Crystal record: Tl2In2Cr2O7 (P-3m1)

The starting structure is that of Tl4V2O7 (P-3m1), with V replaced by Cr, and the Tl on one of its sites replaced by In.

VASP relaxed the atoms and the lattice in PBE+U, with PBE PAW potentials (O, Cr_pv, In_d, Tl_d), a 520 eV cutoff, Gaussian smearing of 0.05 eV, U = 3.7 eV on Cr d and 5×5×3 k-points along the computed cell's own vectors. r2SCAN was run once at that geometry, with no U, from the same starting spins. Its potential for Cr has the 3p shell in the core. The spins are collinear and spin–orbit coupling is left out, so no moment has an orbital part. An atom's moment is the part within a sphere round it, so the atoms' moments needn't add up to the cell's. In a test, such moments on V to Ni lay typically 0.2 to 0.4 μB from measured ordered moments. In a test, a search of spin orders like the one below ended with antiparallel spins for three in four known antiferromagnets, and with parallel ones for seven in eight ferromagnets.

Computing times, on virtual CPUs of a shared Intel Xeon server
Method | k-points | Work | Runs | Total CPU time
PBE+U (VASP) | 5×5×3 | 1 cell of 13 atoms, relaxed | 9 | 5.5 h
r2SCAN (VASP) | 5×5×3 | 1 cell of 13 atoms, fixed geometry | 1 | 24 min
A total includes any relaxation, mostly from another method's geometry, and further runs for band edges, spin states, other properties or references, whose cells and meshes can differ.

A machine-learned potential finds that the relaxed structure, once disturbed, distorts and gains about 77 meV per atom or more. In a metal, r2SCAN tends to overstate moments. The PBE+U formation energy is against the pure elements, each relaxed by the same method but with no U on Cr. It includes the fitted corrections of Wang et al. (2021) that the Materials Project uses: −0.687 eV for each O and −1.999 eV for each Cr. In a test on known compounds, such values lay typically 0.05 eV per atom from measured enthalpies, and over 0.18 in one case of ten. It doesn't show whether the crystal is stable against other compounds.

Property | Method and value
Net spin moment of the 13-atom cell | PBE+U gives 2.56 μB, r2SCAN gives 2.11 μB
Formation energy | PBE+U gives −1.494 eV/atom
Volume | PBE+U gives 18.63 Å³ per atom

In PBE+U the state given has parallel spins, and no gap or one of under 0.1 eV. Its spins started with sizes of 4 μB on Cr. The crystal was first relaxed from a start with parallel spins, and two other patterns of signs were then tried at that geometry. The first state is the one given. The nearest other had antiparallel spins that cancel, and lay 21 meV per atom of Cr above it. An order that wasn't tried may lie lower. The relaxation kept the symmetry of the atoms and their starting spins. Any distortions of under 0.02 Å were then averaged out.

The crystal is trigonal, P-3m1 (No. 164), with a = 5.951 Å, c = 7.896 Å. These and the sites are of the conventional cell, and the computed one has 13 atoms.

Element | Site | Position | Spin moment in PBE+U (μB) | Spin moment in r2SCAN (μB)
O | 6i | 0.3270, 0.1635, 0.2092 | −0.08 | −0.05
O | 1b | 0, 0, 1/2 | −0.09 | −0.06
Cr | 2c | 0, 0, 0.2712 | 1.78 | 1.47
In | 2d | 2/3, 1/3, 0.3745 | −0.08 | −0.12
Tl | 2d | 1/3, 2/3, 0.1001 | −0.02 | −0.01